Relaxed structures: MoSeTe

In MoSeTe, every Mo atom was replaced by Sn, W or Re. Each began in the structure of MoSeTe, and the atoms and the lattice relaxed within its symmetry.

MoSeTe (P-3m1), relaxed in rVV10:
{"group": "P-3m1", "cell": {"a": 3.477, "c": 13.695}, "sites": [["Mo", "2d", "1/3", "2/3", 0.2663], ["Se", "2d", "1/3", "2/3", 0.6145], ["Te", "2d", "1/3", "2/3", 0.8712]]}

SnSeTe (P-3m1), unstable to distortion according to a learned potential, relaxed in rVV10:
{"group": "P-3m1", "cell": {"a": 4.062, "c": 12.958}, "sites": [["Se", "2d", "1/3", "2/3", 0.6093], ["Sn", "2d", "1/3", "2/3", 0.2713], ["Te", "2d", "1/3", "2/3", 0.9195]]}

WSeTe (P-3m1), relaxed in rVV10:
{"group": "P-3m1", "cell": {"a": 3.473, "c": 13.743}, "sites": [["Se", "2d", "1/3", "2/3", 0.6148], ["Te", "2d", "1/3", "2/3", 0.8717], ["W", "2d", "1/3", "2/3", 0.2658]]}

ReSeTe (P-3m1), spin-polarized, unstable to distortion according to a learned potential, relaxed in rVV10:
{"group": "P-3m1", "cell": {"a": 3.568, "c": 13.168}, "sites": [["Re", "2d", "1/3", "2/3", 0.2665], ["Se", "2d", "1/3", "2/3", 0.6179], ["Te", "2d", "1/3", "2/3", 0.871]]}

SnSeTe (P-3m1), held on the lattice of MoSeTe, relaxed in rVV10:
{"group": "P-3m1", "cell": {"a": 3.477, "c": 13.697}, "sites": [["Se", "2d", "1/3", "2/3", 0.5893], ["Sn", "2d", "1/3", "2/3", 0.2789], ["Te", "2d", "1/3", "2/3", 0.9069]]}
